Relaxed structures: Mg2CoSn

In Mg2CoSn, one Sn atom in 8 was replaced by In or Sb. All runs used one cell of 32 atoms, in which the atoms and the lattice relaxed.

In substituting for Sn in Mg2CoSn (P63/mmc), 1 in 8, relaxed in r2SCAN:
{"group": "P-6m2", "cell": {"a": 8.815, "c": 8.607}, "sites": [["Co", "1c", "1/3", "2/3", 0], ["Co", "1f", "2/3", "1/3", 0.5], ["Co", "3j", 0.3334, 0.1667, 0], ["Co", "3k", 0.1694, 0.3388, 0.5], ["In", "1b", 0, 0, 0.5], ["Mg", "2h", "1/3", "2/3", 0.3269], ["Mg", "2i", "2/3", "1/3", 0.1745], ["Mg", "6n", 0.1668, 0.3336, 0.1736], ["Mg", "6n", 0.3318, 0.1659, 0.3276], ["Sn", "1a", 0, 0, 0], ["Sn", "3j", 0.5001, 0.0002, 0], ["Sn", "3k", 0.5007, 0.0014, 0.5]]}

In substituting for Sn in Mg2CoSn (P63/mmc), 1 in 8, relaxed in PBEsol:
{"group": "P-6m2", "cell": {"a": 8.797, "c": 8.537}, "sites": [["Co", "1c", "1/3", "2/3", 0], ["Co", "1f", "2/3", "1/3", 0.5], ["Co", "3j", 0.3334, 0.1667, 0], ["Co", "3k", 0.1694, 0.3388, 0.5], ["In", "1b", 0, 0, 0.5], ["Mg", "2h", "1/3", "2/3", 0.3262], ["Mg", "2i", "2/3", "1/3", 0.1757], ["Mg", "6n", 0.1669, 0.3339, 0.1745], ["Mg", "6n", 0.3313, 0.1657, 0.3266], ["Sn", "1a", 0, 0, 0], ["Sn", "3j", 0.5001, 0.0003, 0], ["Sn", "3k", 0.5008, 0.0016, 0.5]]}

Sb substituting for Sn in Mg2CoSn (P63/mmc), 1 in 8, relaxed in r2SCAN:
{"group": "P-6m2", "cell": {"a": 8.781, "c": 8.643}, "sites": [["Co", "1d", "1/3", "2/3", 0.5], ["Co", "1e", "2/3", "1/3", 0], ["Co", "3j", 0.1644, 0.3287, 0], ["Co", "3k", 0.3332, 0.1666, 0.5], ["Mg", "2h", "1/3", "2/3", 0.1733], ["Mg", "2i", "2/3", "1/3", 0.3284], ["Mg", "6n", 0.167, 0.334, 0.3285], ["Mg", "6n", 0.3344, 0.1672, 0.1749], ["Sb", "1a", 0, 0, 0], ["Sn", "1b", 0, 0, 0.5], ["Sn", "3j", 0.0005, 0.5003, 0], ["Sn", "3k", 0.5001, 0.0002, 0.5]]}

Sb substituting for Sn in Mg2CoSn (P63/mmc), 1 in 8, relaxed in PBEsol:
{"group": "P-6m2", "cell": {"a": 8.764, "c": 8.571}, "sites": [["Co", "1c", "1/3", "2/3", 0], ["Co", "1f", "2/3", "1/3", 0.5], ["Co", "3j", 0.3332, 0.1666, 0], ["Co", "3k", 0.1644, 0.3287, 0.5], ["Mg", "2h", "1/3", "2/3", 0.3255], ["Mg", "2i", "2/3", "1/3", 0.1724], ["Mg", "6n", 0.1668, 0.3337, 0.1726], ["Mg", "6n", 0.3347, 0.1673, 0.3243], ["Sb", "1b", 0, 0, 0.5], ["Sn", "1a", 0, 0, 0], ["Sn", "3j", 0.5, 0.0001, 0], ["Sn", "3k", 0.0007, 0.5004, 0.5]]}
